Relaxed structures: Hf2GaSb3

One point defect at a time was put into Hf2GaSb3: Sb vacancy (9-fold site); Sb vacancy (8-fold site); B interstitial. The perfect cell has 24 atoms. Its lattice was held, and the atoms relaxed.

Hf2GaSb3 (P-4m2), relaxed in PBEsol (VASP):
{"group": "P-4m2", "cell": {"a": 3.878, "c": 8.588}, "sites": [["Ga", "1b", 0.5, 0.5, 0], ["Hf", "2g", 0, 0.5, 0.26], ["Sb", "1a", 0, 0, 0], ["Sb", "2g", 0, 0.5, 0.6161]]}

A neutral Sb vacancy (9-fold site) in Hf2GaSb3 (P-4m2), 24-atom cell, relaxed in PBEsol (VASP):
23
Lattice="0 7.7554 0 -7.7554 0 0 3.8777 3.8777 8.5883" pbc="T T T"
Ga -1.939 1.936 0.001
Ga -1.939 5.819 0.001
Sb -3.883 7.755 0.017
Sb 0.005 7.755 0.017
Ga -5.817 1.924 0.074
Ga -5.817 5.831 0.074
Hf -3.826 1.985 2.231
Hf -0.052 1.985 2.231
Hf -3.826 5.77 2.231
Hf -0.052 5.77 2.231
Sb -5.817 3.878 3.33
Sb -1.939 3.878 3.287
Sb -1.939 7.755 3.312
Sb -3.903 5.836 5.255
Sb 0.026 5.836 5.255
Sb -3.903 9.675 5.255
Sb 0.026 9.675 5.255
Hf -1.939 3.878 6.331
Hf -1.939 7.755 6.35
Hf 1.939 7.755 6.332
Hf 1.939 3.878 6.362
Sb -3.879 7.755 8.57
Sb 0.001 7.755 8.57

A neutral Sb vacancy (8-fold site) in Hf2GaSb3 (P-4m2), 24-atom cell, relaxed in PBEsol (VASP):
{"group": "I-4m2", "cell": {"a": 7.755, "c": 17.177}, "sites": [["Ga", "8g", 0.2314, 0.2314, 0], ["Hf", "8i", 0, 0.251, 0.6306], ["Hf", "8i", 0, 0.2543, 0.1311], ["Sb", "2b", 0, 0, 0.5], ["Sb", "4f", 0, 0.5, 0.5007], ["Sb", "8i", 0, 0.247, 0.8114], ["Sb", "8i", 0, 0.2482, 0.3091]]}

A neutral B interstitial in Hf2GaSb3 (P-4m2), 24-atom cell, relaxed in PBEsol (VASP):
25
Lattice="0 7.7554 0 -7.7554 0 0 3.8777 3.8777 8.5883" pbc="T T T"
Ga -5.817 1.939 0.077
Ga -1.939 1.939 0.058
Sb -3.86 3.903 0.1
Sb -0.018 3.903 0.1
Ga -1.939 5.817 0.094
Sb -3.86 7.73 0.1
Sb -0.018 7.73 0.1
Ga -5.817 5.817 0.226
Hf -3.883 1.939 2.272
Hf 0.005 1.939 2.272
Hf -3.84 5.817 2.352
Hf -0.038 5.817 2.352
Sb -1.939 3.834 3.382
Sb -5.817 3.884 3.368
Sb -5.817 7.749 3.368
Sb -1.939 7.799 3.382
Sb -3.987 9.694 5.291
Sb 0.109 9.694 5.291
Sb -3.862 5.817 5.363
Sb -0.015 5.817 5.363
Hf -1.939 3.593 6.46
Hf 1.939 3.883 6.454
Hf 1.939 7.75 6.454
Hf -1.939 8.04 6.46
B -1.939 5.817 6.556
